AgZnIn2 (Amm2)

The starting structure is a calculated one from the Alexandria database (agm003167582).

The geometry is from r2SCAN (our DFT code, 500 eV cutoff) under symmetry constraints. Values from PBEsol (our DFT code) follow a separate relaxation.

Computing times, on virtual CPUs of a shared AMD EPYC server
Method | k-points | One run
r2SCAN (our DFT code) | 8×10×10 | 84 s on 1 CPU
PBEsol (our DFT code) | 8×10×10 | 50 s on 1 CPU
mBEEF (VASP) | 8×10×10 | not given
r2SCAN+SOC (our DFT code) | 8×10×10 | 2.3 min on 1 CPU
HSE06 (our DFT code) | 7×8×8 | 68 s on 4 CPUs
HSEsol (our DFT code) | 7×8×8 | 71 s on 4 CPUs
One run is the wall time to compute the 4-atom cell from scratch, at fixed geometry with those k-points, plus any analysis of its bands, orbitals and charges, which differs between methods.

The plasma energy is the unscreened one, from the bands' slopes on the Fermi surface, which was sampled on a fine grid of its own, and not on the k-mesh. It is not the plasmon's energy, which is shifted by transitions between bands. Among metals that have been measured, Drude fits to optical data mostly come within 10% of such values for simple and noble metals. They are up to about 40% lower for transition metals and their compounds, and lower still for strongly correlated ones. The mean over directions is a root mean square. The product ρλ of resistivity and mean free path follows from the Fermi surface alone, which was sampled on a fine grid of its own, and not on the k-mesh. It assumes one mean free path λ for all electrons, and gives neither ρ nor λ by itself. The smaller it is, the less resistivity a thin film's or wire's surfaces add. As a guide to real films it is rough: among metals that have been measured, fits to resistivity against thickness match it for some, and are larger for most, at times tenfold. The mean over directions is a harmonic one.

Method | Formation energy (eV/atom) | Volume per atom (Å³) | Drude plasma energy (mean over directions), in eV | Resistivity times mean free path, ρλ (mean over directions), in 10⁻¹⁶ Ω m²
r2SCAN | 0.016 | 20.83 | 8.26 | 9.96
PBEsol | 0.009 | 20.26 | 8.16 | 9.86

It has no band gap in r2SCAN. It has none in HSE06 or HSEsol either.

At 0 K, PBEsol finds an imaginary vibration in a supercell of 192 atoms, which may only come from too few k-points.

The crystal is orthorhombic (Amm2). Its primitive cell in extended XYZ format, in Å:
4
Lattice="4.3447 0 0 0 1.8795 5.1022 0 -1.8795 5.1022" pbc="T T T"
Zn 2.172 0 8.649
Ag 0 0 0.013
In 0 0 2.834
In 2.172 0 5.887